ZrSiS4 (P-4m2)

ZrSiS4 was built from ZrTiO4 (P-4m2; itself made from ZrO2 by substitution) by replacing Ti by Ge, then replacing O by S, then replacing Ge by Si.

How was it computed?
Quantum ESPRESSO relaxed the cell in PBE, with SPMS 1.0 norm-conserving PBE pseudopotentials, cutoffs of 50 Ry for the orbitals and 200 Ry for the density, and Gaussian smearing of 0.1 eV. A copy was also relaxed with PBEsol (VASP).

Computing times, on virtual CPUs of a shared server
Method | k-points | One run
PBE (Quantum ESPRESSO) | 9×9×6 | 2.6 min on 1 CPU
PBEsol (VASP) | 9×9×6 | not given
r2SCAN (VASP) | 9×9×6 | not given
One run is the wall time to compute the 6-atom cell from scratch, at fixed geometry with those k-points, plus any analysis of its bands, orbitals and charges, which differs between methods.

A machine-learned potential finds that this structure, once disturbed, distorts and gains at least 249 meV per atom. The density of states is a broadened average over interpolated bands, and can be 20% or more from the value at the Fermi level itself. The formation energy's elemental references include the S8 molecule.

Where are the atoms?
The crystal is tetragonal (P-4m2). Its primitive cell in JSON:
{"lattice_angstrom": [[4.1963, 0.0, 0.0], [0.0, 4.1963, 0.0], [0.0, 0.0, 6.7473]], "species": ["S", "S", "S", "S", "Si", "Zr"], "fractional": [[0.0, 0.5, 0.3127], [0.0, 0.5, 0.8378], [0.5, 0.0, 0.6873], [0.5, 0.0, 0.1622], [0.0, 0.0, 0.0], [0.5, 0.5, 0.5]]}

What does the calculation predict?
Method | Formation energy (eV/atom) | Volume per atom (Å³) | Density of states at E_F (states/eV per atom)
PBE | −0.649 | 19.80 | 0.16
PBEsol | n/a | 18.84 | 0.15

It has no band gap in PBE, and the states at the Fermi level are mainly S p. The machine-learned potential PET-MAD-S 1.6 has no result, as its cell changes shape by over a third as it relaxes.